Relaxed structures: BaCu3InS4

In BaCu3InS4, every Ba atom was replaced by Ca, Sr or Pb. Each began in the structure of BaCu3InS4, and the atoms and the lattice relaxed within its symmetry.

BaCu3InS4 (Ama2), relaxed in PBEsol (GPAW):
{"group": "Ama2", "cell": {"a": 10.508, "b": 10.636, "c": 6.594}, "sites": [["Ba", "4a", 0, 0, 0.001], ["Cu", "4b", 0.25, 0.1117, 0.3011], ["Cu", "8c", 0.1241, 0.2179, 0.597], ["In", "4b", 0.25, 0.3637, 0.0927], ["S", "4b", 0.25, 0.075, 0.7583], ["S", "4b", 0.25, 0.403, 0.7286], ["S", "8c", 0.0729, 0.2459, 0.2599]]}

CaCu3InS4 (Ama2), relaxed in PBEsol (GPAW):
{"group": "Ama2", "cell": {"a": 10.273, "b": 10.258, "c": 6.514}, "sites": [["Ca", "4a", 0, 0, 0.0111], ["Cu", "4b", 0.25, 0.1247, 0.2786], ["Cu", "8c", 0.1274, 0.2194, 0.5948], ["In", "4b", 0.25, 0.3718, 0.0864], ["S", "4b", 0.25, 0.0756, 0.7878], ["S", "4b", 0.25, 0.4117, 0.7178], ["S", "8c", 0.0668, 0.2538, 0.2622]]}

SrCu3InS4 (Ama2), relaxed in PBEsol (GPAW):
{"group": "Ama2", "cell": {"a": 10.4, "b": 10.407, "c": 6.538}, "sites": [["Cu", "4b", 0.25, 0.1183, 0.2879], ["Cu", "8c", 0.1263, 0.217, 0.5958], ["In", "4b", 0.25, 0.3664, 0.0892], ["S", "4b", 0.25, 0.074, 0.7758], ["S", "4b", 0.25, 0.407, 0.7224], ["S", "8c", 0.0692, 0.249, 0.2608], ["Sr", "4a", 0, 0, 0.0073]]}

PbCu3InS4 (Ama2), relaxed in PBEsol (GPAW):
{"group": "Ama2", "cell": {"a": 10.323, "b": 10.444, "c": 6.574}, "sites": [["Cu", "4b", 0.25, 0.1241, 0.2812], ["Cu", "8c", 0.1266, 0.2274, 0.5923], ["In", "4b", 0.25, 0.3779, 0.0937], ["Pb", "4a", 0, 0, 0.0093], ["S", "4b", 0.25, 0.0834, 0.7794], ["S", "4b", 0.25, 0.4121, 0.7266], ["S", "8c", 0.0697, 0.2567, 0.2604]]}

PbCu3InS4 (Ama2), held on the lattice of BaCu3InS4, relaxed in r2SCAN (VASP):
{"group": "Ama2", "cell": {"a": 10.559, "b": 10.759, "c": 6.68}, "sites": [["Cu", "4b", 0.25, 0.1236, 0.2852], ["Cu", "8c", 0.1263, 0.224, 0.5902], ["In", "4b", 0.25, 0.3789, 0.0967], ["Pb", "4a", 0, 0, 0.0104], ["S", "4b", 0.25, 0.0841, 0.77], ["S", "4b", 0.25, 0.4153, 0.7329], ["S", "8c", 0.0728, 0.2584, 0.26]]}

PbCu3InS4 (Ama2), held on the lattice of BaCu3InS4, relaxed in PBEsol (GPAW):
{"group": "Ama2", "cell": {"a": 10.508, "b": 10.636, "c": 6.594}, "sites": [["Cu", "4b", 0.25, 0.1265, 0.2802], ["Cu", "8c", 0.1269, 0.2325, 0.5944], ["In", "4b", 0.25, 0.381, 0.097], ["Pb", "4a", 0, 0, 0.0063], ["S", "4b", 0.25, 0.087, 0.7747], ["S", "4b", 0.25, 0.4154, 0.7284], ["S", "8c", 0.0718, 0.259, 0.2601]]}
